Crystal record: HfSnS2Se2 (P2/m)

The starting structure is that of SnSe2 (P-3m1), with half of the Sn replaced by Hf and half of the Se replaced by S in one ordered arrangement.

How was it computed?
The geometry is from PBE+D3(BJ) (our DFT code, 420 eV cutoff) under symmetry constraints.

Computing times, on virtual CPUs of a shared Intel Xeon (Granite Rapids) server
Method | k-points | One run
PBE+D3(BJ) (our DFT code) | 7×11×6 | 3.8 min on 1 CPU
LAK (VASP) | 7×11×6 | not given
One run is the wall time to compute the 6-atom cell from scratch, at fixed geometry with those k-points, plus any analysis of its bands, orbitals and charges, which differs between methods.

The density of states is a broadened average over interpolated bands, and can be 20% or more from the value at the Fermi level itself. The formation energy's elemental references include the S8 molecule.

Where are the atoms?
The crystal is monoclinic (P2/m). Its primitive cell in extended XYZ format, in Å:
6
Lattice="0 0.3328 5.9193 3.6944 0 0 0 6.5553 0.003" pbc="T T T"
S 1.847 5.54 1.432
S 1.847 1.348 4.491
Se 0 4.695 4.312
Se 0 2.193 1.611
Sn 1.847 3.278 0.002
Hf 0 0 0

What does the calculation predict?
Formation energy (eV/atom): PBE+D3(BJ) gives −0.939
Volume per atom (Å³): PBE+D3(BJ) gives 23.89
Bulk modulus (GPa): PBE+D3(BJ) gives 35
Density of states at E_F (states/eV per atom): PBE+D3(BJ) gives 0.14
Shear modulus (GPa): PBE+D3(BJ) gives 19
Highest phonon at Γ (cm⁻¹): PBE+D3(BJ) gives 307

It has no band gap in PBE+D3(BJ), and the states at the Fermi level are mainly Se p and S p.

What is known of its stability?
At 0 K, PBE+D3(BJ) finds no imaginary vibration at the zone centre.